Relaxed structures: HfTiZr2O8

In HfTiZr2O8, every Zr atom was replaced by V, Ge, Nb or Ta. Each began in the structure of HfTiZr2O8, and the atoms and the lattice relaxed within its symmetry.

HfTiGe2O8 (C222), relaxed in PBEsol:
{"group": "C222", "cell": {"a": 5.308, "b": 9.921, "c": 5.313}, "sites": [["Ge", "4k", 0.25, 0.25, 0.7546], ["Hf", "2c", 0, 0.5, 0.5], ["O", "4g", 0, 0.2073, 0], ["O", "4h", 0, 0.2875, 0.5], ["O", "8l", 0.2432, 0.0587, 0.7595], ["Ti", "2a", 0, 0, 0]]}

HfTiNb2O8 (C222), spin-polarized, relaxed in PBEsol:
{"group": "C222", "cell": {"a": 5.56, "b": 9.971, "c": 5.565}, "sites": [["Hf", "2c", 0, 0.5, 0.5], ["Nb", "4k", 0.25, 0.25, 0.754], ["O", "4g", 0, 0.2058, 0], ["O", "4h", 0, 0.288, 0.5], ["O", "8l", 0.2469, 0.047, 0.7555], ["Ti", "2a", 0, 0, 0]]}

HfTiV2O8 (C222), held on the lattice of HfTiZr2O8, spin-polarized, relaxed in PBEsol:
{"group": "C222", "cell": {"a": 5.558, "b": 10.393, "c": 5.565}, "sites": [["Hf", "2c", 0, 0.5, 0.5], ["O", "4g", 0, 0.2058, 0], ["O", "4h", 0, 0.2938, 0.5], ["O", "8l", 0.2422, 0.0573, 0.7601], ["Ti", "2a", 0, 0, 0], ["V", "4k", 0.25, 0.25, 0.7567]]}
